Trigonal Pb5S3Se2 from first principles

The starting structure is that of PbS (Fm-3m), with 2/5 of the S replaced by Se in one ordered arrangement.

Method
The geometry is from r2SCAN (500 eV cutoff) under symmetry constraints. Values from the hybrid HSE06 and PBEsol follow a separate relaxation.

Computing times, on virtual CPUs of a shared AMD EPYC server
Method | k-points | One run
r2SCAN | 7×7×7 | 1.7 min on 1 CPU
PBEsol | 7×7×7 | 66 s on 1 CPU
r2SCAN+rVV10 | 7×7×7 | 57 s on 1 CPU
HSE06 | 4×4×4 | 57 s on 2 CPUs
CAM-B3LYP | 4×4×4 | 87 s on 2 CPUs
One run is the wall time to compute the 10-atom cell from scratch, at fixed geometry with those k-points, plus any analysis of its bands, orbitals and charges, which differs between methods. Semilocal runs correct the energies, forces and stresses of HSE06 and CAM-B3LYP for a coarse k-mesh, and a single run's time leaves them out.

Spin-orbit coupling is left out of the properties listed below, though the crystal holds Pb. The formation energy's elemental references include the S8 molecule. The HSE06 k-mesh is coarse, which can put its gap about 0.05 eV off.

Structure
The crystal is trigonal (R-3m). Its primitive cell in extended XYZ format, in Å:
10
Lattice="0 -3.708 2.1408 0 0 4.2816 -17.4777 2.472 0" pbc="T T T"
S -5.341 0 4.282
S -8.739 1.236 2.141
S -12.136 -1.236 2.141
Se -15.655 0 4.282
Se -1.822 -1.236 2.141
Pb -3.648 -2.472 4.282
Pb -7.041 -1.236 2.141
Pb -10.437 0 4.282
Pb -13.829 1.236 2.141
Pb 0 0 0

Properties
Band gap (eV): r2SCAN gives 0.66, HSE06 gives 0.80, PBEsol gives 0.17
Formation energy (eV/atom): r2SCAN gives −0.685, HSE06 gives −0.582, PBEsol gives −0.552
Volume per atom (Å³): r2SCAN gives 27.75, HSE06 gives 27.67, PBEsol gives 26.74
Bulk modulus (GPa): PBEsol gives 57
Shear modulus (GPa): PBEsol gives 32
Debye temperature from elasticity (K): PBEsol gives 220

In r2SCAN the gap is direct; the valence edge is mainly Se p, S p and Pb s; the conduction edge is mainly Pb p. CAM-B3LYP typically makes a semiconductor's gap 2.5 eV too wide. The hybrid CAM-B3LYP in a DFT program disagrees on the band gap, giving 3.19 eV.

Stability
The polar vibrations of monochalcogenides of Ge, Sn or Pb are sensitive to the pseudopotential, the basis and, with a narrow gap or none, the k-mesh. Under one functional, two programs can differ on them by tens of cm⁻¹, and even on whether the cell is stable, so a difference between methods needn't come from the functional. At 0 K, r2SCAN finds no imaginary vibration at the zone centre.